Relaxed structures: La2AsSb

In La2AsSb, a fraction x of the Sb atoms was replaced by P. Every composition used one cell of 16 atoms with 4 of these sites, and the atoms and the lattice relaxed.

La8As4Sb3P (I4/mmm), relaxed in PBEsol (VASP):
{"group": "I4/mmm", "cell": {"a": 8.805, "c": 12.459}, "sites": [["As", "8f", 0.25, 0.25, 0.25], ["La", "4d", 0, 0.5, 0.25], ["La", "4e", 0, 0, 0.2432], ["La", "8h", 0.2428, 0.2428, 0], ["P", "2a", 0, 0, 0], ["Sb", "2b", 0, 0, 0.5], ["Sb", "4c", 0, 0.5, 0]]}

La4As2SbP (P4/mmm), relaxed in r2SCAN (VASP):
{"group": "P4/mmm", "cell": {"a": 6.266, "c": 6.265}, "sites": [["As", "2f", 0, 0.5, 0], ["La", "1a", 0, 0, 0], ["La", "1c", 0.5, 0.5, 0], ["La", "2e", 0, 0.5, 0.5], ["P", "1b", 0, 0, 0.5], ["Sb", "1d", 0.5, 0.5, 0.5]]}

La4As2SbP (P4/mmm), relaxed in PBEsol (VASP):
{"group": "P4/mmm", "cell": {"a": 6.173, "c": 6.171}, "sites": [["As", "2f", 0, 0.5, 0], ["La", "1a", 0, 0, 0], ["La", "1c", 0.5, 0.5, 0], ["La", "2e", 0, 0.5, 0.5], ["P", "1b", 0, 0, 0.5], ["Sb", "1d", 0.5, 0.5, 0.5]]}

La8As4SbP3 (I4/mmm), relaxed in PBEsol (VASP):
{"group": "I4/mmm", "cell": {"a": 8.633, "c": 12.206}, "sites": [["As", "8f", 0.25, 0.25, 0.25], ["La", "4d", 0, 0.5, 0.25], ["La", "4e", 0, 0, 0.2431], ["La", "8h", 0.2432, 0.2432, 0], ["P", "2a", 0, 0, 0], ["P", "4c", 0, 0.5, 0], ["Sb", "2b", 0, 0, 0.5]]}
